Relaxed structures: CoNi5

Films of CoNi5 with (101) faces were cut to different thicknesses. Each has the bulk's composition, and bare surfaces. Indices refer to the conventional cell of the ordered crystal (P4/mmm). On the cubic axes of the simpler crystal in which Co and Ni aren't told apart, (101) is of the type {331}. The in-plane lattice was held at the bulk's, and all atoms relaxed.

CoNi5 (P4/mmm), spin-polarized, relaxed in r2SCAN:
{"group": "P4/mmm", "cell": {"a": 2.449, "c": 10.534}, "sites": [["Co", "1a", 0, 0, 0], ["Ni", "1d", 0.5, 0.5, 0.5], ["Ni", "2g", 0, 0, 0.3349], ["Ni", "2h", 0.5, 0.5, 0.1671]]}

The (101) surface of CoNi5 (P4/mmm), 4.8 Å film, spin-polarized, relaxed in r2SCAN:
12
Lattice="10.8151 0 0 0 2.4494 0 0 0 16.9704" pbc="T T F"
Ni 6.765 0 6.524
Ni 1.479 1.225 6.653
Ni 4.841 1.225 7.243
Co 10.336 0 7.378
Ni 8.283 1.225 7.963
Ni 2.907 0 8.122
Ni 6.221 0 8.849
Ni 0.845 1.225 9.008
Co 9.606 0 9.592
Ni 4.286 1.225 9.728
Ni 7.648 1.225 10.318
Ni 2.363 0 10.446

The (101) surface of CoNi5 (P4/mmm), 4.8 Å film, spin-polarized, relaxed in PBEsol:
12
Lattice="10.716 0 0 0 2.4438 0 0 0 16.9704" pbc="T T F"
Ni 6.701 0 6.552
Ni 1.461 1.222 6.685
Ni 4.77 1.222 7.257
Co 10.243 0 7.369
Ni 8.237 1.222 7.953
Ni 2.886 0 8.138
Ni 6.158 0 8.833
Ni 0.807 1.222 9.017
Co 9.517 0 9.602
Ni 4.274 1.222 9.713
Ni 7.583 1.222 10.286
Ni 2.343 0 10.418

The (101) surface of CoNi5 (P4/mmm), 7.1 Å film, spin-polarized, relaxed in r2SCAN:
18
Lattice="10.8151 0 0 0 2.4494 0 0 0 19.3498" pbc="T T F"
Ni 6.769 0 6.597
Ni 1.403 1.225 6.626
Ni 4.805 1.225 7.279
Co 10.248 0 7.358
Ni 8.279 1.225 8.037
Ni 2.883 0 8.074
Ni 6.254 0 8.848
Ni 0.878 1.225 8.897
Co 9.69 0 9.675
Ni 4.283 1.225 9.675
Ni 2.311 0 10.502
Ni 7.687 1.225 10.453
Ni 5.682 0 11.275
Ni 0.286 1.225 11.313
Co 9.133 0 11.992
Ni 3.76 1.225 12.071
Ni 7.162 1.225 12.724
Ni 1.796 0 12.753

The (101) surface of CoNi5 (P4/mmm), 7.1 Å film, spin-polarized, relaxed in PBEsol:
18
Lattice="10.716 0 0 0 2.4438 0 0 0 19.3498" pbc="T T F"
Ni 6.735 0 6.615
Ni 1.391 1.222 6.622
Ni 4.786 1.222 7.301
Co 10.169 0 7.35
Ni 2.857 0 8.068
Ni 8.22 1.222 8.061
Ni 6.199 0 8.883
Ni 0.853 1.222 8.899
Co 9.601 0 9.675
Ni 4.243 1.222 9.675
Ni 2.288 0 10.467
Ni 7.634 1.222 10.451
Ni 5.63 0 11.282
Ni 0.267 1.222 11.289
Co 9.034 0 12
Ni 3.7 1.222 12.048
Ni 1.752 0 12.735
Ni 7.095 1.222 12.728

The (101) surface of CoNi5 (P4/mmm), 9.5 Å film, spin-polarized, relaxed in r2SCAN:
24
Lattice="10.8151 0 0 0 2.4494 0 0 0 21.7292" pbc="T T F"
Ni 6.781 0 6.585
Ni 1.424 1.225 6.598
Ni 4.832 1.225 7.261
Co 10.279 0 7.357
Ni 8.283 1.225 8.031
Ni 2.879 0 8.057
Ni 6.257 0 8.856
Ni 0.864 1.225 8.906
Co 9.664 0 9.676
Ni 4.252 1.225 9.665
Ni 2.313 0 10.492
Ni 7.681 1.225 10.469
Ni 5.69 0 11.238
Ni 0.322 1.225 11.26
Co 9.154 0 12.053
Ni 3.751 1.225 12.064
Ni 7.139 1.225 12.823
Ni 1.745 0 12.873
Ni 5.124 0 13.672
Ni 10.535 1.225 13.698
Co 8.539 0 14.372
Ni 3.171 1.225 14.468
Ni 1.222 0 15.145
Ni 6.579 1.225 15.132

The (101) surface of CoNi5 (P4/mmm), 9.5 Å film, spin-polarized, relaxed in PBEsol:
24
Lattice="10.716 0 0 0 2.4438 0 0 0 21.7292" pbc="T T F"
Ni 6.729 0 6.612
Ni 1.388 1.222 6.617
Ni 4.792 1.222 7.305
Co 10.172 0 7.354
Ni 2.857 0 8.064
Ni 8.217 1.222 8.053
Ni 6.206 0 8.889
Ni 0.849 1.222 8.9
Co 9.586 0 9.664
Ni 4.223 1.222 9.676
Ni 2.28 0 10.481
Ni 7.641 1.222 10.476
Ni 5.65 0 11.248
Ni 0.289 1.222 11.253
Co 9.059 0 12.065
Ni 3.706 1.222 12.054
Ni 1.724 0 12.84
Ni 7.08 1.222 12.829
Ni 5.073 0 13.666
Ni 10.428 1.222 13.676
Co 8.474 0 14.375
Ni 3.137 1.222 14.425
Ni 1.2 0 15.117
Ni 6.541 1.222 15.112

The (101) surface of CoNi5 (P4/mmm), 11.9 Å film, spin-polarized, relaxed in r2SCAN:
30
Lattice="10.8151 0 0 0 2.4494 0 0 0 24.1086" pbc="T T F"
Ni 6.78 0 6.578
Ni 1.421 1.225 6.591
Ni 4.834 1.225 7.251
Co 10.275 0 7.358
Ni 8.277 1.225 8.03
Ni 2.878 0 8.054
Ni 6.249 0 8.86
Ni 0.864 1.225 8.899
Co 9.667 0 9.663
Ni 4.257 1.225 9.661
Ni 2.307 0 10.476
Ni 7.683 1.225 10.461
Ni 5.693 0 11.242
Ni 0.303 1.225 11.26
Co 9.128 0 12.054
Ni 3.72 1.225 12.054
Ni 7.137 1.225 12.849
Ni 1.747 0 12.867
Ni 5.133 0 13.632
Ni 10.572 1.225 13.648
Co 8.589 0 14.445
Ni 3.183 1.225 14.448
Ni 1.191 0 15.249
Ni 6.577 1.225 15.209
Ni 4.562 0 16.055
Ni 9.979 1.225 16.078
Co 7.981 0 16.751
Ni 2.606 1.225 16.858
Ni 0.66 0 17.531
Ni 6.019 1.225 17.518

The (101) surface of CoNi5 (P4/mmm), 11.9 Å film, spin-polarized, relaxed in PBEsol:
30
Lattice="10.716 0 0 0 2.4438 0 0 0 24.1086" pbc="T T F"
Ni 6.734 0 6.607
Ni 1.392 1.222 6.614
Ni 4.795 1.222 7.297
Co 10.175 0 7.354
Ni 8.22 1.222 8.049
Ni 2.859 0 8.061
Ni 6.203 0 8.887
Ni 0.85 1.222 8.901
Co 9.585 0 9.67
Ni 4.228 1.222 9.674
Ni 2.283 0 10.476
Ni 7.635 1.222 10.471
Ni 5.65 0 11.254
Ni 0.288 1.222 11.255
Co 9.044 0 12.054
Ni 3.686 1.222 12.054
Ni 1.722 0 12.854
Ni 7.084 1.222 12.853
Ni 5.089 0 13.633
Ni 10.453 1.222 13.638
Co 8.503 0 14.438
Ni 3.144 1.222 14.435
Ni 1.169 0 15.222
Ni 6.522 1.222 15.208
Ni 4.513 0 16.047
Ni 9.868 1.222 16.06
Co 7.913 0 16.755
Ni 2.577 1.222 16.812
Ni 0.639 0 17.501
Ni 5.98 1.222 17.494
